Crystal record: RuCoNi2 (F-43m)

This crystal was built from FeCoNi2 (F-43m; itself made from Ni3Fe by substitution) by replacing Fe by Ru.

Method
Structure relaxed by PBEsol in the program GPAW. Relaxed separately: the machine-learned potential SevenNet-l3i5.

Computing times, on virtual CPUs of a shared server
Method | k-points | One run
PBEsol (GPAW) | 11×11×11 | 3.6 min on 2 CPUs
SevenNet-l3i5 | n/a | under 1 s on 1 CPU
One run is the wall time to compute the 4-atom cell from scratch, at fixed geometry with those k-points, plus any analysis of its bands, orbitals and charges, which differs between methods.

A machine-learned potential finds that this structure, once disturbed, distorts and gains at least 116 meV per atom. The density of states is a broadened average over interpolated bands, and can be 20% or more from the value at the Fermi level itself. The Fermi velocity is from interpolated bands, which at times puts it 10 to 20% too low. The spins were started parallel, and another order may lie lower.

Properties
Formation energy (eV/atom): PBEsol gives 0.255, SevenNet-l3i5 gives 0.185
Spin moment per atom (μB): PBEsol gives 0.92
Volume per atom (Å³): PBEsol gives 11.46, SevenNet-l3i5 gives 11.55
Density of states at E_F (states/eV per atom): PBEsol gives 1.58
Mean Fermi velocity (10⁵ m/s): PBEsol gives 1.6

It has no band gap in PBEsol, and the states at the Fermi level are mainly Ni d, Co d and Ru d.

Stability
At 0 K, SevenNet-l3i5 finds it unstable against strain. In PBEsol it is unstable against its elements.

Structure
Cubic, F-43m (No. 216), with a = 5.681 Å
Ru 4a (0, 0, 0)
Co 4d (1/4, 1/4, 3/4)
Ni 4c (1/4, 1/4, 1/4), 4b (0, 0, 1/2)